Orthorhombic Ir5PdGe2Si from first principles

Ir5PdGe2Si was derived from Pt5PdGe2Si (Amm2; itself made from Pt2Ge by substitution) by replacing Pt by Ir.

How was it computed?
PBEsol: plane-wave DFT (GPAW), gave the structure

Computing times, on virtual CPUs of a shared server
Method | k-points | One run
PBEsol (GPAW) | 9×6×6 | 89 s on 8 CPUs
r2SCAN (VASP) | 9×6×6 | not given
One run is the wall time to compute the 9-atom cell from scratch, at fixed geometry with those k-points, plus any analysis of its bands, orbitals and charges, which differs between methods.

A machine-learned potential finds that this structure, once disturbed, distorts and gains at least 14 meV per atom. The density of states is a broadened average over interpolated bands, and can be 20% or more from the value at the Fermi level itself.

Where are the atoms?
The crystal is orthorhombic (Amm2). Its primitive cell in POSCAR format:
Ir5PdGe2Si
1.0
3.7192 0 0
0 -5.5561 -3.1387
0 5.5561 -3.1387
Si Ge Pd Ir
1 2 1 5
Direct
0.5 0.9994 0.9994
0 0.6645 0.3296
0 0.3296 0.6645
0.5 0.6027 0.6027
0.5 0.3974 0.0161
0.5 0.0161 0.3974
0 0.0004 0.7416
0 0.7416 0.0004
0 0.2484 0.2484

What does the calculation predict?
Method | Formation energy (eV/atom) | Volume per atom (Å³) | Density of states at E_F (states/eV per atom)
PBEsol | −0.174 | 14.41 | 0.92

It has no band gap in PBEsol, and the states at the Fermi level are mainly Ir d. The machine-learned potential SevenNet-0 has no result, as it relaxes the crystal to another structure.